Relaxed structures: CdSiP2

In CdSiP2, a fraction x of the P atoms was replaced by As. Every composition used one cell of 8 atoms with 4 of these sites, and the atoms and the lattice relaxed.

CdSiP2 (I-42d), relaxed in vdW-DF2 (VASP):
{"group": "I-42d", "cell": {"a": 5.863, "c": 10.754}, "sites": [["Cd", "4a", 0, 0, 0], ["P", "8d", 0.2007, 0.75, 0.625], ["Si", "4b", 0, 0, 0.5]]}

CdSiAsP (I212121), relaxed in vdW-DF2 (VASP):
{"group": "I2_12_12_1", "cell": {"a": 5.948, "b": 6.061, "c": 11.079}, "sites": [["As", "4a", 0.2109, 0, 0.75], ["Cd", "4c", 0, 0.25, 0.3823], ["P", "4b", 0.25, 0.4488, 0], ["Si", "4c", 0, 0.25, 0.8806]]}
